Relaxed structures from a DFT study of interstitial Au in ZrO2 (Pca21)

They can include metastable forms and reference structures, such as a clean host or a free molecule. Learned potentials proposed many of the starting structures, and made any amorphous part.

A periodic cell (AuO64Zr32, charge +4, net moment 1 μB), relaxed in HSE06:
97
Lattice="10.5722 0 0 5.2861 -10.1442 0 5.2861 0 -10.1948" pbc="T T T"
Zr 18.721 -6.179 -10.189
Zr 13.446 -1.262 -10.174
Zr 10.639 -8.951 -10.139
Zr 16.536 -8.912 -10.104
Zr 8.018 -1.456 -10.097
Au 13.844 -8.794 -9.963
O 15.032 -10.069 -9.057
O 12.009 -5.188 -8.899
O 17.306 -5.201 -8.908
O 9.379 -4.885 -8.909
O 14.657 -4.936 -8.912
O 12.315 -0.06 -8.877
O 7.008 -0.002 -8.92
O 20.132 -10.063 -8.842
O 6.151 -2.719 -8.565
O 13.841 -7.387 -8.545
O 8.689 -7.306 -8.462
O 11.357 -2.802 -8.445
O 8.722 -2.265 -8.386
O 14.009 -2.289 -8.397
O 11.281 -7.913 -8.322
O 16.688 -7.879 -8.333
Zr 10.373 -6.264 -7.623
Zr 15.732 -6.248 -7.64
Zr 7.774 -3.911 -7.617
Zr 13.038 -3.868 -7.595
Zr 10.452 -1.254 -7.564
Zr 18.456 -8.892 -7.486
Zr 5.117 -1.292 -7.548
Zr 12.919 -8.829 -7.271
O 14.346 -10.053 -6.406
O 6.456 -5.273 -6.366
O 11.755 -5.269 -6.351
O 14.424 -4.931 -6.372
O 11.727 -0.157 -6.366
O 9.081 -10.045 -6.265
O 9.094 -4.93 -6.347
O 6.398 -0.125 -6.334
O 14.908 -7.423 -6.061
O 9.715 -7.37 -5.903
O 12.42 -2.876 -5.867
O 7.108 -2.845 -5.916
O 4.485 -2.284 -5.851
O 9.794 -2.256 -5.858
O 17.68 -7.933 -5.776
O 12.321 -7.901 -5.636
Zr 15.933 -8.976 -5.142
Zr 8.06 -6.272 -5.055
Zr 13.363 -6.214 -5.062
Zr 5.416 -3.92 -5.085
Zr 10.682 -3.912 -5.076
Zr 13.317 -1.258 -5.053
Zr 8.037 -1.236 -5.082
Zr 10.591 -8.98 -4.978
O 11.914 -0.222 -3.857
O 14.596 -9.981 -3.841
O 11.949 -5.291 -3.812
O 6.681 -5.245 -3.815
O 9.329 -4.937 -3.817
O 14.604 -4.916 -3.835
O 6.661 -0.214 -3.821
O 9.278 -10.02 -3.728
O 5.96 -7.936 -3.343
O 8.654 -7.328 -3.298
O 13.951 -7.297 -3.346
O 5.995 -2.864 -3.315
O 11.277 -2.879 -3.321
O 3.36 -2.257 -3.306
O 8.631 -2.22 -3.328
O 11.241 -8.002 -3.19
Zr 7.634 -9.001 -2.7
Zr 13.072 -9.001 -2.616
Zr 10.414 -6.281 -2.572
Zr 7.75 -3.87 -2.58
Zr 13.017 -3.921 -2.593
Zr 5.092 -6.263 -2.548
Zr 5.122 -1.247 -2.526
Zr 10.383 -1.189 -2.539
O 8.868 -10.036 -1.259
O 11.767 -5.299 -1.262
O 6.496 -5.222 -1.278
O 3.858 -4.876 -1.289
O 9.166 -4.868 -1.302
O 6.51 -0.215 -1.259
O 1.077 -0.069 -1.28
O 14.37 -9.977 -1.243
O 12.664 -7.875 -0.828
O 7.231 -7.785 -0.798
O 7.21 -2.889 -0.762
O 12.447 -2.933 -0.838
O 4.521 -2.218 -0.759
O 9.861 -2.234 -0.778
O 4.638 -7.242 -0.747
O 9.94 -7.273 -0.611
Zr 8.043 -5.973 -0.023
Zr 5.445 -3.854 0.001
Zr 10.74 -3.909 -0.023

A periodic cell (AuO64Zr32, charge +3), relaxed in HSE06:
97
Lattice="10.5722 0 0 5.2861 -10.1442 0 5.2861 0 -10.1948" pbc="T T T"
Zr 10.612 -8.968 -10.153
Zr 16.441 -8.858 -10.16
Zr 13.405 -1.236 -10.181
Zr 8.008 -1.397 -10.091
Au 13.793 -8.775 -9.943
O 14.927 -10.069 -9.027
O 19.992 -10.003 -8.868
O 12.015 -5.204 -8.922
O 17.309 -5.247 -8.924
O 9.381 -4.887 -8.917
O 14.65 -4.939 -8.916
O 12.191 -0.096 -8.897
O 6.73 -0.249 -8.802
O 13.806 -7.404 -8.497
O 11.246 -7.96 -8.359
O 8.665 -7.285 -8.429
O 6.048 -2.876 -8.434
O 11.324 -2.828 -8.428
O 8.675 -2.254 -8.371
O 13.965 -2.253 -8.395
O 16.647 -7.908 -8.35
Zr 10.383 -6.269 -7.633
Zr 15.732 -6.253 -7.639
Zr 7.763 -3.924 -7.621
Zr 13.04 -3.873 -7.609
Zr 5.117 -1.246 -7.622
Zr 10.442 -1.239 -7.583
Zr 18.421 -8.935 -7.545
Zr 12.827 -8.975 -7.356
O 14.344 -10.032 -6.4
O 6.471 -5.28 -6.381
O 11.765 -5.268 -6.37
O 9.117 -4.933 -6.36
O 14.42 -4.926 -6.386
O 11.734 -0.17 -6.372
O 9.09 -10.025 -6.293
O 6.379 -0.173 -6.265
O 15.031 -7.347 -5.969
O 9.783 -7.336 -5.877
O 7.173 -2.888 -5.854
O 12.448 -2.884 -5.856
O 4.521 -2.265 -5.85
O 7.162 -7.958 -5.782
O 9.827 -2.239 -5.842
O 12.379 -7.932 -5.712
Zr 15.957 -8.971 -5.139
Zr 8.083 -6.28 -5.071
Zr 13.372 -6.235 -5.086
Zr 5.424 -3.909 -5.111
Zr 10.699 -3.919 -5.079
Zr 13.353 -1.253 -5.072
Zr 8.058 -1.237 -5.068
Zr 10.618 -8.963 -4.97
O 11.945 -0.223 -3.85
O 14.627 -9.982 -3.834
O 6.689 -5.257 -3.831
O 11.98 -5.275 -3.83
O 9.334 -4.924 -3.817
O 14.619 -4.91 -3.845
O 6.693 -0.208 -3.796
O 9.308 -10.014 -3.732
O 5.973 -7.941 -3.334
O 8.67 -7.328 -3.311
O 13.955 -7.289 -3.339
O 5.997 -2.866 -3.316
O 11.283 -2.883 -3.299
O 3.365 -2.24 -3.296
O 8.646 -2.205 -3.293
O 11.278 -7.984 -3.209
Zr 7.657 -8.988 -2.701
Zr 13.089 -8.995 -2.615
Zr 5.108 -6.254 -2.565
Zr 7.751 -3.876 -2.601
Zr 13.033 -3.92 -2.591
Zr 10.431 -6.277 -2.534
Zr 5.13 -1.254 -2.523
Zr 10.403 -1.196 -2.527
O 14.378 -9.98 -1.257
O 6.519 -5.217 -1.296
O 11.822 -5.249 -1.285
O 3.887 -4.867 -1.294
O 9.172 -4.801 -1.302
O 6.497 -0.183 -1.263
O 1.108 -0.072 -1.258
O 8.893 -9.991 -1.246
O 12.668 -7.896 -0.798
O 7.212 -7.766 -0.815
O 4.631 -7.248 -0.755
O 7.198 -2.869 -0.773
O 12.466 -2.906 -0.795
O 9.995 -7.157 -0.691
O 4.529 -2.2 -0.745
O 9.884 -2.196 -0.72
Zr 13.442 -6.178 -0.001
Zr 8.085 -5.984 -0.05
Zr 5.451 -3.857 -0.011
Zr 10.748 -3.905 -0.008

A periodic cell (AuO64Zr32, charge +2, net moment 1 μB), relaxed in HSE06:
97
Lattice="10.5722 0 0 5.2861 -10.1442 0 5.2861 0 -10.1948" pbc="T T T"
Zr 10.663 -8.966 -10.158
Zr 18.721 -6.208 -10.193
Zr 10.746 -3.86 -10.193
Zr 16.062 -3.889 -10.193
Zr 13.431 -1.221 -10.186
Zr 8.086 -1.333 -10.126
Au 13.72 -8.701 -9.896
O 14.876 -10.1 -8.984
O 19.994 -9.986 -8.89
O 17.314 -5.256 -8.922
O 12.02 -5.203 -8.921
O 9.388 -4.898 -8.919
O 14.664 -4.889 -8.922
O 12.157 -0.129 -8.91
O 6.739 -0.266 -8.796
O 11.267 -7.956 -8.361
O 16.626 -7.932 -8.377
O 8.671 -7.276 -8.404
O 6.039 -2.896 -8.392
O 11.329 -2.846 -8.4
O 8.687 -2.263 -8.384
O 13.969 -2.221 -8.373
O 13.853 -7.251 -8.296
Zr 18.408 -8.944 -7.587
Zr 10.407 -6.258 -7.635
Zr 15.727 -6.264 -7.648
Zr 7.774 -3.921 -7.627
Zr 13.065 -3.869 -7.614
Zr 5.139 -1.227 -7.625
Zr 10.456 -1.237 -7.587
Zr 12.885 -8.959 -7.365
O 14.381 -10.013 -6.371
O 6.499 -5.274 -6.37
O 11.793 -5.261 -6.367
O 9.144 -4.919 -6.361
O 14.447 -4.902 -6.375
O 11.768 -0.175 -6.368
O 9.12 -10.006 -6.333
O 6.417 -0.161 -6.269
O 9.834 -7.303 -5.86
O 15.108 -7.309 -5.885
O 7.208 -7.958 -5.806
O 7.212 -2.882 -5.838
O 12.483 -2.884 -5.842
O 4.561 -2.241 -5.833
O 9.854 -2.228 -5.822
O 12.432 -7.927 -5.701
Zr 16.005 -8.964 -5.119
Zr 8.102 -6.271 -5.082
Zr 13.411 -6.224 -5.083
Zr 5.457 -3.904 -5.106
Zr 10.731 -3.914 -5.077
Zr 8.089 -1.226 -5.055
Zr 13.385 -1.233 -5.092
Zr 10.659 -8.945 -4.994
O 9.338 -10.006 -3.792
O 14.662 -9.975 -3.821
O 6.725 -5.257 -3.82
O 12.015 -5.265 -3.823
O 9.362 -4.914 -3.816
O 14.659 -4.907 -3.83
O 6.721 -0.189 -3.795
O 11.992 -0.213 -3.835
O 6.009 -7.945 -3.331
O 8.697 -7.321 -3.318
O 13.969 -7.277 -3.307
O 6.03 -2.863 -3.309
O 11.305 -2.881 -3.282
O 3.387 -2.229 -3.297
O 8.676 -2.189 -3.27
O 11.297 -7.978 -3.205
Zr 7.725 -8.985 -2.666
Zr 13.111 -8.983 -2.592
Zr 5.139 -6.265 -2.551
Zr 7.768 -3.864 -2.587
Zr 13.068 -3.908 -2.574
Zr 10.443 -6.269 -2.528
Zr 5.144 -1.22 -2.541
Zr 10.445 -1.186 -2.526
O 9.096 -9.995 -1.311
O 14.443 -9.965 -1.261
O 6.52 -5.189 -1.29
O 11.834 -5.244 -1.278
O 3.892 -4.881 -1.283
O 9.185 -4.803 -1.298
O 6.563 -0.214 -1.274
O 1.203 -0.089 -1.247
O 7.15 -7.706 -0.887
O 12.632 -7.927 -0.769
O 1.938 -2.892 -0.767
O 4.575 -2.208 -0.755
O 4.608 -7.261 -0.744
O 9.976 -7.159 -0.69
O 7.243 -2.878 -0.736
O 9.919 -2.179 -0.711
Zr 11.07 -8.93 0
Zr 8.099 -5.988 -0.038

A periodic cell (AuO64Zr32, charge +1), relaxed in HSE06:
97
Lattice="10.5722 0 0 5.2861 -10.1442 0 5.2861 0 -10.1948" pbc="T T T"
Zr 10.713 -8.962 -10.158
Zr 8.119 -1.185 -10.157
Au 13.76 -8.21 -9.522
O 14.815 -10.126 -8.982
O 12.014 -5.251 -8.996
O 14.632 -5 -8.991
O 9.376 -4.904 -8.952
O 19.967 -9.987 -8.913
O 17.319 -5.254 -8.946
O 12.102 -0.172 -8.935
O 6.718 -0.257 -8.82
O 16.585 -7.953 -8.412
O 8.653 -7.279 -8.401
O 5.999 -2.932 -8.356
O 11.304 -2.893 -8.404
O 8.662 -2.246 -8.391
O 13.956 -2.247 -8.398
O 11.258 -7.974 -8.32
Zr 10.402 -6.262 -7.671
Zr 7.787 -3.908 -7.661
Zr 13.065 -3.92 -7.668
Zr 18.369 -8.967 -7.638
O 13.966 -7.349 -7.64
Zr 15.753 -6.28 -7.609
Zr 5.107 -1.233 -7.644
Zr 10.447 -1.239 -7.62
Zr 12.854 -9.047 -7.289
O 9.106 -10.005 -6.361
O 6.531 -5.266 -6.399
O 11.824 -5.292 -6.417
O 9.167 -4.917 -6.41
O 14.48 -4.867 -6.406
O 11.772 -0.192 -6.373
O 14.396 -10.02 -6.334
O 6.389 -0.229 -6.243
O 9.869 -7.283 -5.854
O 12.494 -2.898 -5.881
O 7.235 -7.968 -5.847
O 7.234 -2.905 -5.815
O 4.554 -2.228 -5.835
O 9.857 -2.238 -5.821
O 12.453 -8.024 -5.56
O 15.284 -7.174 -5.589
Zr 16.045 -8.969 -5.077
Zr 8.107 -6.267 -5.129
Zr 13.44 -6.264 -5.132
Zr 5.447 -3.909 -5.135
Zr 10.758 -3.922 -5.121
Zr 13.37 -1.234 -5.111
Zr 10.64 -8.943 -4.982
Zr 8.1 -1.241 -5.038
O 6.714 -5.265 -3.869
O 12.021 -5.273 -3.86
O 9.352 -4.896 -3.882
O 9.328 -10.007 -3.805
O 14.674 -9.973 -3.804
O 14.64 -4.891 -3.847
O 6.718 -0.2 -3.786
O 12.015 -0.198 -3.814
O 8.686 -7.296 -3.353
O 6.026 -7.982 -3.275
O 6.02 -2.856 -3.332
O 11.303 -2.88 -3.303
O 3.374 -2.22 -3.297
O 8.685 -2.161 -3.25
O 11.257 -8.009 -3.171
O 13.92 -7.254 -3.243
Zr 7.745 -3.833 -2.671
Zr 7.784 -8.965 -2.591
Zr 13.094 -8.986 -2.579
Zr 5.111 -6.294 -2.606
Zr 10.446 -6.253 -2.586
Zr 13.064 -3.903 -2.571
Zr 5.124 -1.193 -2.556
Zr 10.47 -1.179 -2.519
O 6.474 -5.154 -1.387
O 9.212 -4.735 -1.402
O 14.472 -9.958 -1.266
O 9.189 -9.947 -1.288
O 11.822 -5.245 -1.299
O 3.872 -4.897 -1.298
O 6.574 -0.248 -1.282
O 1.261 -0.11 -1.227
O 7.182 -7.76 -0.909
O 9.915 -7.168 -0.793
O 4.584 -2.196 -0.768
O 12.578 -7.975 -0.742
O 4.615 -7.263 -0.725
O 1.958 -2.864 -0.738
O 7.264 -2.921 -0.731
O 9.936 -2.161 -0.699
Zr 8.037 -5.882 -0.251
Zr 10.927 -9.002 -0.056
Zr 13.409 -6.25 -0.024
Zr 10.8 -3.881 -0.007
Zr 5.42 -3.85 -0.026
Zr 8.144 -1.222 -0.016

A periodic cell (AuO64Zr32, net moment 1 μB), relaxed in HSE06:
97
Lattice="10.5722 0 0 5.2861 -10.1442 0 5.2861 0 -10.1948" pbc="T T T"
Zr 10.732 -8.957 -10.172
Zr 8.106 -1.201 -10.152
Au 13.788 -8.337 -9.5
O 9.629 -0.113 -9.083
O 11.989 -5.252 -9.009
O 17.294 -5.249 -8.969
O 14.609 -5.001 -8.988
O 9.358 -4.888 -8.966
O 19.986 -9.977 -8.928
O 12.145 -0.136 -8.941
O 6.727 -0.248 -8.819
O 16.512 -7.954 -8.357
O 8.621 -7.25 -8.395
O 5.981 -2.916 -8.386
O 11.309 -2.882 -8.439
O 8.645 -2.259 -8.382
O 13.955 -2.239 -8.402
O 11.231 -7.95 -8.331
Zr 10.386 -6.223 -7.684
Zr 7.75 -3.911 -7.681
Zr 13.058 -3.926 -7.685
Zr 5.126 -1.204 -7.65
Zr 18.369 -8.946 -7.641
Zr 15.66 -6.281 -7.575
Zr 10.456 -1.254 -7.627
O 13.71 -6.99 -7.301
Zr 12.821 -8.882 -7.236
O 9.097 -9.982 -6.378
O 14.385 -9.959 -6.397
O 6.502 -5.261 -6.414
O 11.775 -5.23 -6.427
O 9.138 -4.898 -6.417
O 14.499 -4.742 -6.378
O 11.772 -0.186 -6.388
O 6.377 -0.163 -6.256
O 9.874 -7.263 -5.869
O 12.467 -2.865 -5.907
O 7.25 -7.976 -5.836
O 7.208 -2.871 -5.845
O 4.572 -2.174 -5.821
O 9.837 -2.207 -5.82
O 15.341 -7.152 -5.55
O 12.426 -8.035 -5.418
Zr 13.456 -6.263 -5.19
Zr 16.047 -8.972 -5.093
Zr 8.092 -6.258 -5.142
Zr 5.441 -3.885 -5.128
Zr 10.741 -3.903 -5.118
Zr 8.08 -1.202 -5.083
Zr 13.367 -1.227 -5.132
Zr 10.599 -8.932 -4.962
O 6.721 -5.263 -3.874
O 12.011 -5.274 -3.884
O 9.343 -4.895 -3.885
O 14.644 -4.907 -3.85
O 9.301 -10.018 -3.816
O 14.648 -9.97 -3.841
O 6.693 -0.216 -3.792
O 11.995 -0.208 -3.825
O 8.686 -7.315 -3.388
O 6.006 -8.004 -3.29
O 6.007 -2.87 -3.316
O 11.29 -2.884 -3.305
O 3.359 -2.239 -3.33
O 8.666 -2.163 -3.287
O 13.914 -7.257 -3.232
O 11.219 -8.037 -3.116
Zr 7.744 -3.834 -2.66
Zr 7.763 -8.967 -2.594
Zr 13.074 -8.98 -2.596
Zr 5.109 -6.311 -2.607
Zr 10.434 -6.252 -2.594
Zr 13.064 -3.918 -2.59
Zr 5.106 -1.197 -2.561
Zr 10.444 -1.178 -2.543
O 6.473 -5.161 -1.385
O 9.192 -4.772 -1.391
O 9.161 -9.973 -1.324
O 14.461 -9.957 -1.289
O 11.811 -5.253 -1.318
O 3.864 -4.908 -1.311
O 6.558 -0.253 -1.285
O 1.244 -0.125 -1.238
O 7.128 -7.737 -0.967
O 9.902 -7.179 -0.806
O 4.557 -2.231 -0.807
O 12.58 -7.974 -0.729
O 4.597 -7.263 -0.715
O 1.946 -2.882 -0.748
O 7.255 -2.905 -0.747
O 9.916 -2.174 -0.732
Zr 8.03 -5.966 -0.228
Zr 10.923 -8.992 -0.063
Zr 5.421 -3.859 -0.054
Zr 13.395 -6.241 -0.033
Zr 10.783 -3.893 -0.02
Zr 8.142 -1.212 -0.019

A periodic cell (AuO64Zr32, charge -1), relaxed in HSE06:
97
Lattice="10.5722 0 0 5.2861 -10.1442 0 5.2861 0 -10.1948" pbc="T T T"
Zr 16.094 -8.97 -10.153
Zr 13.411 -6.264 -10.183
Zr 8.076 -1.161 -10.121
Zr 13.405 -1.175 -10.114
Zr 10.627 -8.816 -10.043
O 9.013 -7.677 -9.037
O 17.333 -5.278 -8.954
O 12.008 -5.232 -8.973
O 9.322 -4.882 -8.995
O 20.021 -10.098 -8.857
O 14.708 -9.946 -8.878
O 14.677 -4.883 -8.918
O 6.764 -0.129 -8.858
O 12.066 -0.127 -8.883
O 6.061 -2.888 -8.377
O 11.327 -2.857 -8.388
O 16.695 -7.912 -8.315
O 13.992 -7.244 -8.311
O 8.677 -2.169 -8.298
O 13.98 -2.23 -8.317
O 11.359 -7.91 -8.21
Zr 10.282 -6.221 -7.767
Zr 15.767 -6.211 -7.66
Zr 13.077 -3.911 -7.659
Zr 13.127 -8.946 -7.601
Zr 7.819 -3.907 -7.631
Zr 5.189 -1.227 -7.636
Zr 10.502 -1.145 -7.633
Zr 18.472 -8.751 -7.529
O 8.407 -6.781 -7.071
O 6.508 -5.164 -6.374
O 11.878 -5.239 -6.435
O 14.504 -4.849 -6.389
O 9.308 -4.647 -6.362
O 6.655 -0.307 -6.351
O 11.891 -0.166 -6.353
O 9.268 -9.915 -6.317
O 14.54 -9.938 -6.343
O 15.286 -7.226 -5.801
O 7.289 -2.884 -5.763
O 12.571 -2.873 -5.808
O 4.641 -2.12 -5.756
O 9.994 -2.105 -5.761
O 12.665 -8.065 -5.707
O 7.329 -8.118 -5.477
Au 10.658 -6.928 -5.26
Zr 8.078 -6.243 -5.093
Zr 13.523 -6.246 -5.122
Zr 10.797 -3.855 -5.08
Zr 5.492 -3.837 -5.081
Zr 8.236 -1.229 -5.082
Zr 13.388 -1.166 -5.075
Zr 10.852 -9.402 -4.958
Zr 16.079 -8.982 -5.037
O 12.062 -5.232 -3.852
O 14.671 -4.878 -3.868
O 14.69 -9.969 -3.758
O 6.728 -5.221 -3.848
O 9.357 -4.842 -3.768
O 12.023 -0.22 -3.756
O 9.378 -10.048 -3.732
O 6.795 -0.318 -3.738
O 13.943 -7.251 -3.319
O 3.381 -2.223 -3.258
O 5.994 -7.976 -3.215
O 6.005 -2.909 -3.199
O 11.308 -2.863 -3.235
O 8.694 -2.204 -3.245
O 11.284 -8.096 -3.136
O 8.575 -7.214 -3.046
Zr 5.177 -6.227 -2.618
Zr 13.058 -3.876 -2.559
Zr 7.722 -8.953 -2.452
Zr 13.102 -8.944 -2.517
Zr 10.374 -6.308 -2.494
Zr 7.816 -3.891 -2.545
Zr 10.442 -1.174 -2.46
Zr 5.128 -1.253 -2.424
O 6.549 -5.245 -1.302
O 11.804 -5.241 -1.305
O 3.903 -4.858 -1.328
O 9.131 -9.97 -1.204
O 14.401 -9.956 -1.189
O 9.18 -4.898 -1.245
O 6.506 -0.19 -1.214
O 1.185 -0.147 -1.196
O 4.629 -7.234 -0.952
O 12.487 -7.91 -0.796
O 1.956 -2.856 -0.714
O 7.244 -2.865 -0.71
O 4.579 -2.19 -0.657
O 9.879 -2.213 -0.687
O 7.202 -7.949 -0.596
O 9.896 -7.263 -0.634
Zr 13.437 -6.259 -0.127
Zr 5.519 -3.884 -0.028
Zr 10.78 -3.899 -0.007

A periodic cell (AuO64Zr32, charge -2, net moment 1 μB), relaxed in HSE06:
97
Lattice="10.5722 0 0 5.2861 -10.1442 0 5.2861 0 -10.1948" pbc="T T T"
Zr 13.418 -6.273 -10.183
Zr 16.097 -8.958 -10.146
Zr 10.65 -8.821 -10.054
Zr 8.087 -1.163 -10.12
Zr 13.408 -1.163 -10.113
O 9.038 -7.682 -9.013
O 17.329 -5.283 -8.954
O 12.019 -5.23 -8.97
O 9.33 -4.899 -8.991
O 20.042 -10.103 -8.869
O 14.718 -9.957 -8.874
O 14.683 -4.888 -8.909
O 6.774 -0.139 -8.866
O 12.077 -0.127 -8.874
O 6.062 -2.898 -8.375
O 11.323 -2.865 -8.38
O 11.42 -7.896 -8.294
O 16.701 -7.91 -8.32
O 14.019 -7.257 -8.325
O 8.679 -2.182 -8.302
O 13.979 -2.236 -8.321
Zr 10.29 -6.26 -7.734
Zr 15.77 -6.214 -7.652
Zr 13.075 -3.924 -7.655
Zr 13.133 -8.948 -7.601
Zr 7.825 -3.929 -7.625
Zr 5.186 -1.244 -7.65
Zr 10.501 -1.161 -7.615
Zr 18.485 -8.724 -7.506
O 8.353 -6.71 -7.095
O 11.908 -5.279 -6.44
O 6.49 -5.147 -6.363
O 14.498 -4.857 -6.383
O 9.312 -4.61 -6.374
O 6.66 -0.329 -6.376
O 9.235 -9.966 -6.329
O 14.546 -9.952 -6.345
O 11.881 -0.169 -6.346
O 15.286 -7.224 -5.803
O 12.569 -2.889 -5.814
O 4.637 -2.131 -5.761
O 12.695 -8.073 -5.724
O 7.287 -2.89 -5.746
O 9.996 -2.121 -5.742
O 7.321 -8.102 -5.501
Au 10.561 -6.973 -5.242
Zr 13.496 -6.261 -5.125
Zr 8.063 -6.213 -5.086
Zr 10.804 -3.925 -5.065
Zr 5.477 -3.836 -5.071
Zr 8.248 -1.244 -5.074
Zr 13.369 -1.183 -5.077
Zr 10.838 -9.439 -5.003
Zr 16.074 -8.979 -5.043
O 14.668 -4.877 -3.86
O 14.696 -9.959 -3.764
O 6.706 -5.215 -3.835
O 12.089 -5.209 -3.82
O 12.021 -0.212 -3.761
O 9.363 -10.036 -3.734
O 9.307 -4.754 -3.736
O 6.805 -0.305 -3.737
O 13.944 -7.252 -3.317
O 3.385 -2.217 -3.262
O 11.285 -8.075 -3.167
O 5.998 -7.97 -3.225
O 5.999 -2.892 -3.197
O 11.312 -2.857 -3.219
O 8.678 -2.168 -3.209
O 8.569 -7.195 -3.07
Zr 5.171 -6.228 -2.618
Zr 7.738 -8.942 -2.47
Zr 13.089 -8.941 -2.531
Zr 10.378 -6.27 -2.524
Zr 7.8 -3.874 -2.529
Zr 13.067 -3.864 -2.546
Zr 10.439 -1.173 -2.462
Zr 5.127 -1.231 -2.429
O 6.542 -5.24 -1.295
O 11.813 -5.236 -1.295
O 3.906 -4.863 -1.321
O 9.134 -9.967 -1.204
O 14.398 -9.954 -1.198
O 9.176 -4.893 -1.227
O 6.501 -0.181 -1.212
O 1.193 -0.145 -1.204
O 4.628 -7.239 -0.948
O 12.495 -7.912 -0.791
O 1.962 -2.855 -0.701
O 7.241 -2.856 -0.69
O 4.581 -2.195 -0.667
O 9.887 -2.209 -0.676
O 7.212 -7.945 -0.635
O 9.895 -7.27 -0.647
Zr 13.443 -6.26 -0.116
Zr 5.515 -3.89 -0.012
Zr 10.78 -3.903 -0.006

A periodic cell (AuO64Zr32, charge -3, net moment 2 μB), relaxed in HSE06:
97
Lattice="10.5722 0 0 5.2861 -10.1442 0 5.2861 0 -10.1948" pbc="T T T"
Zr 10.847 -8.947 -10.119
Zr 8.089 -1.121 -10.135
Au 13.654 -8.376 -9.489
O 9.7 -0.205 -9.157
O 19.976 -9.964 -8.961
O 11.983 -5.259 -9.002
O 17.278 -5.252 -8.997
O 14.58 -4.983 -8.978
O 9.344 -4.856 -8.958
O 12.157 -0.126 -8.944
O 6.628 -0.365 -8.767
O 8.58 -7.199 -8.352
O 5.944 -2.963 -8.361
O 11.304 -2.892 -8.43
O 8.618 -2.259 -8.361
O 13.932 -2.24 -8.405
O 16.52 -7.983 -8.315
O 11.143 -7.935 -8.306
Zr 18.395 -8.945 -7.671
Zr 10.383 -6.188 -7.679
Zr 7.719 -3.927 -7.683
Zr 13.055 -3.944 -7.673
Zr 15.524 -6.352 -7.59
Zr 10.451 -1.252 -7.64
Zr 5.096 -1.218 -7.648
Zr 12.703 -8.836 -7.183
O 13.545 -6.899 -7.15
O 9.132 -9.998 -6.42
O 14.408 -9.984 -6.45
O 6.475 -5.31 -6.433
O 11.74 -5.182 -6.406
O 9.119 -4.888 -6.42
O 11.807 -0.219 -6.418
O 14.491 -4.747 -6.348
O 6.449 -0.303 -6.205
O 9.927 -7.212 -5.862
O 12.477 -2.858 -5.896
O 7.293 -8.018 -5.844
O 7.233 -2.936 -5.812
O 4.575 -2.215 -5.815
O 9.845 -2.211 -5.817
O 15.348 -7.204 -5.614
Zr 16.039 -9.021 -5.17
O 12.627 -8.165 -5.176
Zr 8.097 -6.274 -5.174
Zr 13.496 -6.285 -5.102
Zr 5.456 -3.933 -5.116
Zr 10.743 -3.88 -5.105
Zr 8.079 -1.193 -5.118
Zr 13.403 -1.224 -5.148
Zr 10.687 -8.915 -4.988
O 9.32 -10.034 -3.869
O 14.651 -9.986 -3.882
O 6.772 -5.292 -3.851
O 12.048 -5.265 -3.87
O 9.355 -4.887 -3.893
O 11.999 -0.241 -3.857
O 14.71 -4.945 -3.819
O 6.698 -0.25 -3.756
O 8.731 -7.342 -3.467
O 5.986 -8.056 -3.426
O 6.005 -2.871 -3.319
O 11.294 -2.892 -3.287
O 3.363 -2.247 -3.341
O 8.674 -2.168 -3.293
O 11.236 -8.01 -3.086
O 13.998 -7.24 -3.108
Zr 7.76 -8.951 -2.658
Zr 7.74 -3.817 -2.652
Zr 13.063 -8.962 -2.62
Zr 10.434 -6.232 -2.614
Zr 13.104 -3.913 -2.562
Zr 5.111 -1.169 -2.566
Zr 10.437 -1.167 -2.558
Zr 5.252 -6.422 -2.466
O 9.156 -9.93 -1.377
O 6.46 -5.055 -1.356
O 9.191 -4.746 -1.391
O 14.445 -9.962 -1.346
O 7.014 -7.509 -1.318
O 11.815 -5.236 -1.327
O 3.868 -4.903 -1.284
O 6.524 -0.202 -1.274
O 1.253 -0.122 -1.282
O 9.901 -7.136 -0.872
O 7.236 -2.828 -0.761
O 4.524 -2.228 -0.839
O 12.572 -7.955 -0.701
O 1.933 -2.864 -0.74
O 9.915 -2.155 -0.731
O 4.615 -7.241 -0.605
Zr 8.044 -6 -0.236
Zr 10.858 -8.924 -0.038
Zr 13.39 -6.233 -0.029
Zr 10.784 -3.879 -0.024
Zr 5.407 -3.82 -0.046
Zr 8.133 -1.152 -0.041
